Relaxed structures: CuTe

In a sheet of CuTe, every Cu atom was replaced by Mn, Fe or Ni. Each began in the structure of CuTe, and the atoms and the in-plane lattice relaxed within its symmetry.

A sheet of CuTe, relaxed in PBEsol (Quantum ESPRESSO):
4
Lattice="3.1848 0 0 0 3.9396 0 0 0 16.893" pbc="T T F"
Te 0 0 6.515
Cu 0 1.97 8.191
Cu 1.592 0 8.702
Te 1.592 1.97 10.378

A sheet of MnTe, spin-polarized, not the ground state, relaxed in PBE (GPAW):
4
Lattice="3.7159 0 0 0 3.7159 0 0 0 17.0325" pbc="T T F"
Te 0 0 6.752
Mn 1.858 0 8.516
Mn 0 1.858 8.516
Te 1.858 1.858 10.28

A sheet of NiTe, relaxed in PBE (GPAW):
4
Lattice="3.345 0 0 0 3.8605 0 0 0 16.7788" pbc="T T F"
Te 0 0 6.605
Ni 0 1.93 8.225
Ni 1.673 0 8.554
Te 1.673 1.93 10.174

A sheet of NiTe, relaxed in PBEsol (Quantum ESPRESSO):
4
Lattice="3.2025 0 0 0 3.8223 0 0 0 16.7788" pbc="T T F"
Te 0 0 6.566
Ni 0 1.911 8.181
Ni 1.601 0 8.598
Te 1.601 1.911 10.213

A sheet of MnTe, held on the lattice of CuTe, spin-polarized, relaxed in PBE (GPAW):
4
Lattice="3.2466 0 0 0 4.0526 0 0 0 16.893" pbc="T T F"
Te 0 0 6.633
Mn 0 2.026 8.295
Mn 1.623 0 8.598
Te 1.623 2.026 10.26
